Relaxed structures: MnB2

One point defect at a time was put into MnB2: B vacancy; H interstitial. The perfect cell has 24 atoms. Its lattice was held, and the atoms relaxed.

A neutral B vacancy in MnB2 (P6/mmm), 24-atom cell, spin-polarized, relaxed in r2SCAN (VASP):
{"group": "P-6m2", "cell": {"a": 6.015, "c": 6.049}, "sites": [["B", "1a", 0, 0, 0], ["B", "1e", "2/3", "1/3", 0], ["B", "1f", "2/3", "1/3", 0.5], ["B", "3j", 0.0002, 0.5001, 0], ["B", "3j", 0.1661, 0.3322, 0], ["B", "3k", 0.0004, 0.5002, 0.5], ["B", "3k", 0.1655, 0.3311, 0.5], ["Mn", "2h", "1/3", "2/3", 0.2522], ["Mn", "6n", 0.3334, 0.1667, 0.2557]]}

A neutral H interstitial in MnB2 (P6/mmm), 24-atom cell, spin-polarized, relaxed in r2SCAN (VASP):
{"group": "Amm2", "cell": {"a": 6.049, "b": 6.015, "c": 10.419}, "sites": [["B", "4c", 0.2433, 0, 0.8313], ["B", "4c", 0.2462, 0, 0.6637], ["B", "4c", 0.2481, 0, 0.1646], ["B", "4c", 0.2494, 0, 0.3315], ["B", "8f", 0.2463, 0.2485, 0.4151], ["B", "8f", 0.2493, 0.2498, 0.5813], ["H", "2b", 0.5, 0, 0.8311], ["Mn", "2a", 0, 0, 0.4983], ["Mn", "2a", 0, 0, 0.9996], ["Mn", "2b", 0.5, 0, 0.0014], ["Mn", "2b", 0.5, 0, 0.4981], ["Mn", "4d", 0, 0.2478, 0.2474], ["Mn", "4e", 0.5, 0.2447, 0.246]]}
